Computed properties of TaNbCN (P31m)

This crystal was derived from TaNbN2 (P-6m2; itself made from TaN by substitution) by replacing 50% of the N by C in an ordered pattern.

PBEsol: plane-wave DFT (VASP), gave the structure
PET-OMAD-S: machine-learned potential, relaxed for itself

Computing times, on virtual CPUs of a shared server
Method | k-points | One run
PBEsol (VASP) | 8×8×6 | 5 min on 1 CPU
r2SCAN (VASP) | 8×8×6 | 9.9 min on 1 CPU
PET-OMAD-S | n/a | under 1 s on 1 CPU
One run is the wall time to compute the 12-atom cell from scratch, at fixed geometry with those k-points, plus any analysis of its bands, orbitals and charges, which differs between methods.

The density of states is a broadened average over interpolated bands, and can be 20% or more from the value at the Fermi level itself. The formation energy's elemental references include diamond-cubic C.

data_TaNbCN
_symmetry_space_group_name_H-M 'P31m'
_symmetry_Int_Tables_number 157
_cell_length_a 5.156
_cell_length_b 5.156
_cell_length_c 5.709
_cell_angle_alpha 90
_cell_angle_beta 90
_cell_angle_gamma 120
loop_
_atom_site_label
_atom_site_fract_x
_atom_site_fract_y
_atom_site_fract_z
C1 0.3333 0.6667 0.7506
N1 0 0 0.7515
N2 0.3333 0.6667 0.2487
C2 0 0 0.2494
Nb1 0 0.3335 0.5008
Ta1 0 0.3335 0.9994

Property | PBEsol | PET-OMAD-S
Formation energy (eV/atom) | −0.832 | −0.851
Volume per atom (Å³) | 10.95 | 10.96
Bulk modulus (GPa) | n/a | 286
Density of states within 0.4 eV of E_F (states/eV per atom) | 0.50 | n/a

It has no band gap in PBEsol, and the states at the Fermi level are mainly Nb d and Ta d.

At 0 K, PET-OMAD-S finds no imaginary vibration in a supercell of 48 atoms.